Relaxed structures: LaFeS3

Hydrostatic pressure was applied to LaFeS3. The atoms and the lattice relaxed at each pressure.

LaFeS3 (R3m), at 1.5 GPa, spin-polarized, relaxed in PBE (VASP):
{"group": "R3m", "cell": {"a": 6.474, "c": 7.954}, "sites": [["Fe", "3a", 0, 0, 0.0841], ["La", "3a", 0, 0, 0.564], ["S", "9b", 0.0196, 0.5098, 0.5416]]}

LaFeS3 (R3m), at 3 GPa, spin-polarized, relaxed in PBE (VASP):
{"group": "R3m", "cell": {"a": 6.433, "c": 7.836}, "sites": [["Fe", "3a", 0, 0, 0.9118], ["La", "3a", 0, 0, 0.4463], ["S", "9b", 0.1774, 0.3548, 0.7897]]}

LaFeS3 (R3m), at 4.5 GPa, spin-polarized, relaxed in PBE (VASP):
{"group": "R3m", "cell": {"a": 6.39, "c": 7.772}, "sites": [["Fe", "3a", 0, 0, 0.9096], ["La", "3a", 0, 0, 0.4508], ["S", "9b", 0.1781, 0.3562, 0.7889]]}

LaFeS3 (R3m), at 6 GPa, spin-polarized, relaxed in PBE (VASP):
{"group": "R3m", "cell": {"a": 6.349, "c": 7.72}, "sites": [["Fe", "3a", 0, 0, 0.9078], ["La", "3a", 0, 0, 0.4531], ["S", "9b", 0.1789, 0.3577, 0.7888]]}
